Relaxed structures: Cs2AgBiCl6

In Cs2AgBiCl6, every Bi atom was replaced by In or Sb. Each began in the structure of Cs2AgBiCl6, and the atoms and the lattice relaxed within its symmetry.

Cs2AgBiCl6 (Fm-3m), relaxed in LDA (GPAW):
{"group": "Fm-3m", "cell": {"a": 10.484}, "sites": [["Ag", "4b", 0, 0, 0.5], ["Bi", "4a", 0, 0, 0], ["Cl", "24e", 0, 0, 0.2542], ["Cs", "8c", 0.25, 0.25, 0.25]]}

Cs2AgInCl6 (Fm-3m), relaxed in LDA (GPAW):
{"group": "Fm-3m", "cell": {"a": 10.189}, "sites": [["Ag", "4b", 0, 0, 0.5], ["Cl", "24e", 0, 0, 0.2454], ["Cs", "8c", 0.25, 0.25, 0.25], ["In", "4a", 0, 0, 0]]}

Cs2AgSbCl6 (Fm-3m), relaxed in LDA (GPAW):
{"group": "Fm-3m", "cell": {"a": 10.379}, "sites": [["Ag", "4b", 0, 0, 0.5], ["Cl", "24e", 0, 0, 0.2514], ["Cs", "8c", 0.25, 0.25, 0.25], ["Sb", "4a", 0, 0, 0]]}

Cs2AgInCl6 (Fm-3m), held on the lattice of Cs2AgBiCl6, relaxed in LDA (GPAW):
{"group": "Fm-3m", "cell": {"a": 10.485}, "sites": [["Ag", "4b", 0, 0, 0.5], ["Cl", "24e", 0, 0, 0.2427], ["Cs", "8c", 0.25, 0.25, 0.25], ["In", "4a", 0, 0, 0]]}
